Relaxed structures: Ba2LaTaO6

In Ba2LaTaO6, a fraction x of the Ba atoms was replaced by Sr. Every composition used one cell of 10 atoms with 2 of these sites, and the atoms and the lattice relaxed.

Ba2LaTaO6 (C2/m), relaxed in MS0 (VASP):
{"group": "C2/m", "cell": {"a": 10.523, "b": 6.095, "c": 6.155, "beta": 125.13}, "sites": [["Ba", "4i", 0.248, 0, 0.7409], ["La", "2a", 0, 0, 0], ["O", "4i", 0.2265, 0.5, 0.7996], ["O", "8j", 0.0401, 0.2687, 0.3147], ["Ta", "2d", 0, 0.5, 0.5]]}

Ba2LaTaO6 (C2/m), relaxed in WC (SIESTA):
{"group": "C2/m", "cell": {"a": 10.475, "b": 6.053, "c": 6.151, "beta": 125.07}, "sites": [["Ba", "4i", 0.2475, 0, 0.74], ["La", "2a", 0, 0, 0], ["O", "4i", 0.2266, 0.5, 0.8004], ["O", "8j", 0.0414, 0.2678, 0.3162], ["Ta", "2d", 0, 0.5, 0.5]]}

BaSrLaTaO6 (Cm), relaxed in HSE06 (VASP):
{"group": "Cm", "cell": {"a": 10.344, "b": 6.035, "c": 6.076, "beta": 124.67}, "sites": [["Ba", "2a", 0.2461, 0, 0.7384], ["La", "2a", 0.4981, 0.5, 0.0004], ["O", "2a", 0.2232, 0.5, 0.8255], ["O", "2a", 0.2742, 0, 0.1952], ["O", "4b", 0.053, 0.2759, 0.3188], ["O", "4b", 0.4502, 0.241, 0.6646], ["Sr", "2a", 0.2523, 0.5, 0.2738], ["Ta", "2a", 0.4997, 0, 0.4998]]}

BaSrLaTaO6 (Cm), relaxed in PBEsol (VASP):
{"group": "Cm", "cell": {"a": 10.289, "b": 6.002, "c": 6.063, "beta": 124.64}, "sites": [["Ba", "2a", 0.2459, 0, 0.7376], ["La", "2a", 0.4977, 0.5, 0], ["O", "2a", 0.2236, 0.5, 0.8298], ["O", "2a", 0.2733, 0, 0.1915], ["O", "4b", 0.0555, 0.2748, 0.3207], ["O", "4b", 0.4481, 0.2428, 0.6627], ["Sr", "2a", 0.2525, 0.5, 0.2743], ["Ta", "2a", 0.4998, 0, 0.5]]}

BaSrLaTaO6 (Cm), relaxed in MS0 (VASP):
{"group": "Cm", "cell": {"a": 10.366, "b": 6.046, "c": 6.086, "beta": 124.72}, "sites": [["Ba", "2a", 0.2463, 0, 0.7393], ["La", "2a", 0.498, 0.5, 0.0007], ["O", "2a", 0.2235, 0.5, 0.8261], ["O", "2a", 0.2739, 0, 0.1947], ["O", "4b", 0.0529, 0.2758, 0.3182], ["O", "4b", 0.4505, 0.2413, 0.6648], ["Sr", "2a", 0.252, 0.5, 0.2729], ["Ta", "2a", 0.4997, 0, 0.5002]]}

BaSrLaTaO6 (Cm), relaxed in WC (SIESTA):
{"group": "Cm", "cell": {"a": 10.309, "b": 6.002, "c": 6.081, "beta": 124.6}, "sites": [["Ba", "2a", 0.2545, 0.5, 0.2621], ["La", "2a", 0.0025, 0, 0.0001], ["O", "2a", 0.2264, 0.5, 0.8051], ["O", "2a", 0.2769, 0, 0.1718], ["O", "4b", 0.051, 0.2568, 0.3375], ["O", "4b", 0.4452, 0.2244, 0.6798], ["Sr", "2a", 0.2471, 0, 0.7261], ["Ta", "2a", 0.0003, 0.5, 0.5002]]}

Sr2LaTaO6 (C2/m), unstable to distortion according to a learned potential, relaxed in PBEsol (VASP):
{"group": "C2/m", "cell": {"a": 10.145, "b": 5.944, "c": 5.989, "beta": 124.03}, "sites": [["La", "2a", 0, 0, 0], ["O", "4i", 0.2231, 0.5, 0.8319], ["O", "8j", 0.0633, 0.2651, 0.3384], ["Sr", "4i", 0.2456, 0, 0.7237], ["Ta", "2d", 0, 0.5, 0.5]]}

Sr2LaTaO6 (C2/m), unstable to distortion according to a learned potential, relaxed in MS0 (VASP):
{"group": "C2/m", "cell": {"a": 10.22, "b": 5.983, "c": 6.014, "beta": 124.14}, "sites": [["La", "2a", 0, 0, 0], ["O", "4i", 0.2229, 0.5, 0.8287], ["O", "8j", 0.061, 0.2662, 0.3364], ["Sr", "4i", 0.2459, 0, 0.7253], ["Ta", "2d", 0, 0.5, 0.5]]}

Sr2LaTaO6 (C2/m), unstable to distortion according to a learned potential, relaxed in WC (SIESTA):
{"group": "C2/m", "cell": {"a": 10.153, "b": 5.934, "c": 6.008, "beta": 123.94}, "sites": [["La", "2a", 0, 0, 0], ["O", "4i", 0.2225, 0.5, 0.8304], ["O", "8j", 0.0634, 0.2651, 0.3393], ["Sr", "4i", 0.2449, 0, 0.7236], ["Ta", "2d", 0, 0.5, 0.5]]}
